Relaxed structures: Au2S3

Films of Au2S3 with (010) faces were cut to different thicknesses. Each has the bulk's composition, and bare surfaces. The in-plane lattice was held at the bulk's, and all atoms relaxed.

Au2S3 (Fdd2), relaxed in PBE (GPAW):
{"group": "Fdd2", "cell": {"a": 11.762, "b": 14.478, "c": 5.123}, "sites": [["Au", "16b", 0.1158, 0.2044, 0.4993], ["S", "8a", 0, 0, 0.5717], ["S", "16b", 0.0013, 0.3344, 0.6184]]}

The (010) surface of Au2S3 (Fdd2), 3.6 Å film, relaxed in PBE (GPAW):
5
Lattice="5.1226 0 0 -2.5613 5.8808 0 0 0 15.4279" pbc="T T F"
S 2.452 3.741 6.226
Au 3.601 2.02 7.211
S 4.836 0 7.714
Au 1.04 3.861 8.217
S -0.11 2.14 9.202

The (010) surface of Au2S3 (Fdd2), 7.2 Å film, relaxed in PBE (GPAW):
10
Lattice="5.1226 0 0 -2.5613 5.8808 0 0 0 19.0298" pbc="T T F"
S 2.131 3.462 6.154
Au 3.802 1.698 6.841
S 2.589 5.528 6.805
Au 1.253 4.219 8.288
S -0.518 2.735 8.94
S 0.763 5.676 10.09
Au -0.028 1.278 10.742
S 1.309 2.588 12.225
Au -0.04 4.639 12.189
S 0.85 0.522 12.876

The (010) surface of Au2S3 (Fdd2), 10.8 Å film, relaxed in PBE (GPAW):
15
Lattice="5.1226 0 0 -2.5613 5.8808 0 0 0 22.6317" pbc="T T F"
S 2.043 3.741 6.135
Au 3.683 2.01 6.803
S 2.484 5.821 6.788
Au 1.185 4.466 8.274
S -0.487 2.862 8.915
S 3.282 0.046 10.098
Au 0.156 1.361 10.66
S 1.799 2.94 11.316
Au 0.156 4.52 11.971
S -1.84 5.835 12.533
S -0.487 3.019 13.716
Au 1.185 1.415 14.358
S 2.484 0.06 15.843
Au -1.439 3.871 15.828
S 2.043 2.14 16.497
